Relaxed structures: CoCr2O4

Biaxial strain was applied to CoCr2O4 in the (001) plane. Positive strain is tensile. The atoms and the rest of the lattice relaxed, so that the only stress is the imposed one.

CoCr2O4 (Fd-3m), spin-polarized, relaxed in PBEsol (GPAW):
{"group": "Fd-3m", "origin": 2, "cell": {"a": 8.305}, "sites": [["Co", "8b", 0.125, 0.125, 0.625], ["Cr", "16c", 0, 0, 0], ["O", "32e", 0.011, 0.011, 0.239]]}

CoCr2O4 (Fd-3m), -0.8% biaxial strain in the (001) plane, spin-polarized, relaxed in PBEsol (GPAW):
{"group": "I4_1/amd", "origin": 2, "cell": {"a": 5.825, "c": 8.384}, "sites": [["Co", "4a", 0, 0.25, 0.875], ["Cr", "8d", 0, 0, 0.5], ["O", "16h", 0, 0.0198, 0.2631]]}

CoCr2O4 (Fd-3m), -1.6% biaxial strain in the (001) plane, spin-polarized, relaxed in PBEsol (GPAW):
{"group": "I4_1/amd", "origin": 2, "cell": {"a": 5.778, "c": 8.463}, "sites": [["Co", "4a", 0, 0.25, 0.875], ["Cr", "8d", 0, 0, 0.5], ["O", "16h", 0, 0.0175, 0.265]]}

CoCr2O4 (Fd-3m), -2.4% biaxial strain in the (001) plane, spin-polarized, relaxed in PBEsol (GPAW):
{"group": "I4_1/amd", "origin": 2, "cell": {"a": 5.731, "c": 8.539}, "sites": [["Co", "4a", 0, 0.25, 0.875], ["Cr", "8d", 0, 0, 0.5], ["O", "16h", 0, 0.0151, 0.2669]]}

CoCr2O4 (Fd-3m), -2.4% biaxial strain in the (001) plane, other dimensions held, spin-polarized, relaxed in PBEsol (GPAW):
{"group": "I4_1/amd", "origin": 2, "cell": {"a": 5.731, "c": 8.305}, "sites": [["Co", "4a", 0, 0.25, 0.875], ["Cr", "8d", 0, 0, 0.5], ["O", "16h", 0, 0.0178, 0.2636]]}
